Relaxed structures: Mn4CoAl5

In Mn4CoAl5, every Co atom was replaced by Fe or Ni. Each began in the structure of Mn4CoAl5, and the atoms and the lattice relaxed within its symmetry.

Mn4CoAl5 (P4/mmm), spin-polarized, relaxed in PBEsol (VASP):
{"group": "P4/mmm", "cell": {"a": 2.755, "c": 16.372}, "sites": [["Al", "1d", 0.5, 0.5, 0.5], ["Al", "2h", 0.5, 0.5, 0.0888], ["Al", "2h", 0.5, 0.5, 0.2941], ["Co", "1a", 0, 0, 0], ["Mn", "2g", 0, 0, 0.1907], ["Mn", "2g", 0, 0, 0.3972]]}
